Relaxed structures: HfTiGe

One point defect at a time was put into HfTiGe: Ge-on-Ti antisite; Ti-on-Ge antisite; Ti-on-Hf antisite. The perfect cell has 24 atoms. Its lattice was held, and the atoms relaxed.

A neutral Ge-on-Ti antisite in HfTiGe (P4/nmm), 24-atom cell, relaxed in r2SCAN:
{"group": "I-4m2", "cell": {"a": 7.591, "c": 14.699}, "sites": [["Ge", "2a", 0, 0, 0], ["Ge", "8i", 0, 0.2527, 0.6275], ["Ge", "8i", 0, 0.257, 0.1375], ["Hf", "8i", 0, 0.2458, 0.3236], ["Hf", "8i", 0, 0.2502, 0.8201], ["Ti", "2b", 0, 0, 0.5], ["Ti", "4f", 0, 0.5, 0.0032], ["Ti", "8g", 0.2375, 0.2375, 0]]}

A neutral Ge-on-Ti antisite in HfTiGe (P4/nmm), 24-atom cell, relaxed in PBEsol:
{"group": "I-4m2", "cell": {"a": 7.519, "c": 14.635}, "sites": [["Ge", "2a", 0, 0, 0], ["Ge", "8i", 0, 0.2529, 0.6274], ["Ge", "8i", 0, 0.2567, 0.1368], ["Hf", "8i", 0, 0.2458, 0.3228], ["Hf", "8i", 0, 0.2501, 0.8195], ["Ti", "2b", 0, 0, 0.5], ["Ti", "4f", 0, 0.5, 0.0029], ["Ti", "8g", 0.2386, 0.2386, 0]]}

A neutral Ti-on-Ge antisite in HfTiGe (P4/nmm), 24-atom cell, relaxed in r2SCAN:
{"group": "I4mm", "cell": {"a": 7.591, "c": 14.699}, "sites": [["Ge", "2a", 0, 0, 0.8727], ["Ge", "4b", 0, 0.5, 0.3688], ["Ge", "8c", 0.2471, 0.2471, 0.6302], ["Hf", "2a", 0, 0, 0.178], ["Hf", "2a", 0, 0, 0.6818], ["Hf", "4b", 0, 0.5, 0.1786], ["Hf", "8c", 0.2452, 0.2452, 0.8213], ["Ti", "2a", 0, 0, 0.3679], ["Ti", "8d", 0, 0.2499, 0.4969], ["Ti", "8d", 0, 0.2519, 0.0027]]}

A neutral Ti-on-Ge antisite in HfTiGe (P4/nmm), 24-atom cell, relaxed in PBEsol:
{"group": "I4mm", "cell": {"a": 7.519, "c": 14.635}, "sites": [["Ge", "2a", 0, 0, 0.8728], ["Ge", "4b", 0, 0.5, 0.3687], ["Ge", "8c", 0.2472, 0.2472, 0.6301], ["Hf", "2a", 0, 0, 0.1794], ["Hf", "2a", 0, 0, 0.6824], ["Hf", "4b", 0, 0.5, 0.179], ["Hf", "8c", 0.2454, 0.2454, 0.8206], ["Ti", "2a", 0, 0, 0.3685], ["Ti", "8d", 0, 0.2499, 0.4974], ["Ti", "8d", 0, 0.2517, 0.0023]]}

A neutral Ti-on-Hf antisite in HfTiGe (P4/nmm), 24-atom cell, relaxed in r2SCAN:
{"group": "I4mm", "cell": {"a": 7.591, "c": 14.699}, "sites": [["Ge", "2a", 0, 0, 0.3666], ["Ge", "2a", 0, 0, 0.869], ["Ge", "4b", 0, 0.5, 0.3691], ["Ge", "8c", 0.2466, 0.2466, 0.1317], ["Hf", "2a", 0, 0, 0.6782], ["Hf", "4b", 0, 0.5, 0.1787], ["Hf", "8c", 0.2498, 0.2498, 0.321], ["Ti", "2a", 0, 0, 0.1781], ["Ti", "8d", 0, 0.2496, 0.0003], ["Ti", "8d", 0, 0.25, 0.5002]]}

A neutral Ti-on-Hf antisite in HfTiGe (P4/nmm), 24-atom cell, relaxed in PBEsol:
{"group": "I4mm", "cell": {"a": 7.519, "c": 14.635}, "sites": [["Ge", "2a", 0, 0, 0.3667], ["Ge", "2a", 0, 0, 0.869], ["Ge", "4b", 0, 0.5, 0.3693], ["Ge", "8c", 0.2462, 0.2462, 0.1315], ["Hf", "2a", 0, 0, 0.6787], ["Hf", "4b", 0, 0.5, 0.1794], ["Hf", "8c", 0.2498, 0.2498, 0.3203], ["Ti", "2a", 0, 0, 0.1792], ["Ti", "8d", 0, 0.2496, 0.0002], ["Ti", "8d", 0, 0.2499, 0.5003]]}
